Relaxed structures: W2MoS5Se

In a sheet of W2MoS5Se, every W atom was replaced by Nb, Ta or Re. Each began in the structure of W2MoS5Se, and the atoms and the in-plane lattice relaxed within its symmetry.

A sheet of Nb2MoS5Se, relaxed in PBE (VASP):
9
Lattice="-8.77 -0.0033 0 0.6265 -3.2518 0 0 0 16.3332" pbc="T T F"
Se -7.551 -1.455 6.495
S -4.359 -2.526 6.736
S -1.839 -0.354 6.674
Nb -6.292 -2.898 8.246
Mo -0.652 -1.812 8.229
Nb -3.629 -0.699 8.28
S -4.392 -2.532 9.798
S -7.564 -1.457 9.759
S -1.79 -0.345 9.823

A sheet of Ta2MoS5Se, relaxed in PBE (VASP):
9
Lattice="-8.7576 0 0 0.6268 -3.2535 0 0 0 16.3332" pbc="T T F"
Se -7.537 -1.452 6.493
S -4.353 -2.526 6.74
S -1.843 -0.355 6.665
Ta -6.291 -2.899 8.245
Mo -0.653 -1.813 8.229
Ta -3.61 -0.696 8.278
S -4.385 -2.532 9.793
S -7.544 -1.453 9.765
S -1.793 -0.345 9.83

A sheet of Re2MoS5Se, relaxed in PBE (VASP):
9
Lattice="-8.8224 -0.1183 0 0.5875 -3.0494 0 0 0 16.2879" pbc="T T F"
Se -7.603 -1.465 6.465
S -1.862 -0.359 6.613
S -4.457 -2.44 6.85
Re -6.486 -2.831 8.212
Mo -0.635 -1.704 8.214
Re -3.524 -0.679 8.247
S -4.483 -2.445 9.624
S -7.61 -1.466 9.76
S -1.82 -0.351 9.843
